Relaxed structures: GaP

The outermost plane of Ga on both faces of a (0001) film of GaP was replaced by B, Al or In. The film has 8 atoms in its cell. They relaxed, at the in-plane lattice that an earlier step gave it.

A (0001) film of GaP, about 13 Å thick, relaxed in PBE (Quantum ESPRESSO):
8
Lattice="3.8812 0 0 -1.9406 3.3612 0 0 0 23.3789" pbc="T T F"
Ga 0 2.241 6.455
P 1.941 1.12 7.305
P 1.941 1.12 9.586
Ga 0 0 10.431
Ga 0 0 12.948
P 0 2.241 13.792
P 0 2.241 16.074
Ga 1.941 1.12 16.923

A (0001) film of GaP, about 13 Å thick, with B for the outermost Ga, relaxed in PBE (Quantum ESPRESSO):
8
Lattice="3.8812 0 0 -1.9406 3.3612 0 0 0 23.477" pbc="T T F"
P 1.941 1.12 7.451
B 0 2.241 7.532
P 1.941 1.12 9.66
Ga 0 0 10.489
Ga 0 0 12.988
P 0 2.241 13.816
B 1.941 1.12 15.945
P 0 2.241 16.026

A (0001) film of GaP, about 13 Å thick, with Al for the outermost Ga, relaxed in PBE (Quantum ESPRESSO):
8
Lattice="3.8812 0 0 -1.9406 3.3612 0 0 0 23.477" pbc="T T F"
Al 0 2.241 6.504
P 1.941 1.12 7.337
P 1.941 1.12 9.64
Ga 0 0 10.488
Ga 0 0 12.989
P 0 2.241 13.837
P 0 2.241 16.14
Al 1.941 1.12 16.973

A (0001) film of GaP, about 13 Å thick, with In for the outermost Ga, relaxed in PBE (Quantum ESPRESSO):
8
Lattice="3.8812 0 0 -1.9406 3.3612 0 0 0 23.477" pbc="T T F"
In 0 2.241 6.079
P 1.941 1.12 7.404
P 1.941 1.12 9.588
Ga 0 0 10.49
Ga 0 0 12.987
P 0 2.241 13.889
P 0 2.241 16.073
In 1.941 1.12 17.398
